Relaxed structures: TaCoTe5

In TaCoTe5, every Te atom was replaced by S or Se. Each began in the structure of TaCoTe5, and the atoms and the lattice relaxed within its symmetry.

TaCoS5 (Cmcm), unstable to distortion according to a learned potential, relaxed in rVV10:
{"group": "Cmcm", "cell": {"a": 3.306, "b": 11.707, "c": 13.452}, "sites": [["Co", "4a", 0, 0, 0], ["S", "4c", 0, 0.1652, 0.25], ["S", "8f", 0, 0.1024, 0.643], ["S", "8f", 0, 0.394, 0.5714], ["Ta", "4c", 0, 0.4924, 0.75]]}

TaCoSe5 (Cmcm), unstable to distortion according to a learned potential, relaxed in rVV10:
{"group": "Cmcm", "cell": {"a": 3.446, "b": 12.343, "c": 14.274}, "sites": [["Co", "4a", 0, 0, 0], ["Se", "4c", 0, 0.1709, 0.25], ["Se", "8f", 0, 0.1012, 0.6428], ["Se", "8f", 0, 0.3908, 0.5716], ["Ta", "4c", 0, 0.4887, 0.75]]}

TaCoSe5 (Cmcm), held on the lattice of TaCoTe5, spin-polarized, relaxed in r2SCAN+rVV10 (doubtful: the cells may be in different spin or electronic states, so their differences needn't come from the stated change):
{"group": "Cmcm", "cell": {"a": 3.636, "b": 13.132, "c": 15.273}, "sites": [["Co", "4a", 0, 0, 0], ["Se", "4c", 0, 0.1468, 0.25], ["Se", "8f", 0, 0.1056, 0.6643], ["Se", "8f", 0, 0.4214, 0.577], ["Ta", "4c", 0, 0.496, 0.75]]}

TaCoSe5 (Cmcm), held on the lattice of TaCoTe5, spin-polarized, relaxed in rVV10 (doubtful: the cells may be in different spin or electronic states, so their differences needn't come from the stated change):
{"group": "Cmcm", "cell": {"a": 3.7, "b": 13.227, "c": 15.54}, "sites": [["Co", "4a", 0, 0, 0], ["Se", "4c", 0, 0.155, 0.25], ["Se", "8f", 0, 0.0905, 0.6517], ["Se", "8f", 0, 0.4161, 0.571], ["Ta", "4c", 0, 0.4891, 0.75]]}
